Relaxed structures: SbVSe4

Sheets with different numbers of (100) layers were taken from layered SbVSe4, stacked as in the bulk. Indices refer to the conventional cell of the ordered crystal (P2/m). Each sheet stands free in vacuum, and its atoms and in-plane lattice relaxed.

A sheet of SbVSe4 (P2/m), 1 layer, spin-polarized, relaxed in PBE+D3(BJ) (GPAW) (doubtful):
6
Lattice="3.5562 0 0 0 6.6095 0 0 0 16.0741" pbc="T T F"
Se 0 1.971 6.466
Se 1.778 5.582 6.549
V 0 0 8.037
Sb 1.778 3.305 8.037
Se 1.778 1.027 9.525
Se 0 4.638 9.608

A sheet of SbVSe4 (P2/m), 2 layers, spin-polarized, relaxed in PBE+D3(BJ) (GPAW):
12
Lattice="3.5947 0 0 0 6.6369 0 0 0 21.679" pbc="T T F"
Se 0 1.902 6.431
Se 1.797 5.648 6.542
Sb 1.797 3.291 7.87
V 0 6.569 8.119
Se 1.797 1.025 9.469
Se 0 4.657 9.534
Se 0 2.209 12.144
Se 1.797 5.841 12.21
V 0 0.297 13.56
Sb 1.797 3.575 13.809
Se 1.797 1.218 15.137
Se 0 4.964 15.248
